Relaxed structures: SiO2

In SiO2, every Si atom was replaced by Ti or Sn. Each began in the structure of SiO2, and the atoms and the lattice relaxed within its symmetry.

SiO2 (P3221), relaxed in AM05 (Quantum ESPRESSO):
{"group": "P3_221", "cell": {"a": 5.007, "c": 5.493}, "sites": [["O", "6c", 0.1569, 0.7428, 0.5401], ["Si", "3a", 0, 0.4758, "1/3"]]}

TiO2 (P3221), relaxed in PBEsol (VASP):
{"group": "P3_221", "cell": {"a": 5.713, "c": 6.273}, "sites": [["O", "6c", 0.2089, 0.7836, 0.5028], ["Ti", "3a", 0, 0.4979, "1/3"]]}

TiO2 (P3221), relaxed in AM05 (Quantum ESPRESSO):
{"group": "P3_221", "cell": {"a": 5.721, "c": 6.28}, "sites": [["O", "6c", 0.2102, 0.784, 0.5022], ["Ti", "3a", 0, 0.4984, "1/3"]]}

SnO2 (P3221), relaxed in PBEsol (VASP):
{"group": "P3_221", "cell": {"a": 5.228, "c": 6.256}, "sites": [["O", "6c", 0.0428, 0.6667, 0.5892], ["Sn", "3a", 0, 0.4292, "1/3"]]}

SnO2 (P3221), relaxed in AM05 (Quantum ESPRESSO):
{"group": "P3_221", "cell": {"a": 5.4, "c": 6.327}, "sites": [["O", "6c", 0.0685, 0.6798, 0.5849], ["Sn", "3a", 0, 0.441, "1/3"]]}
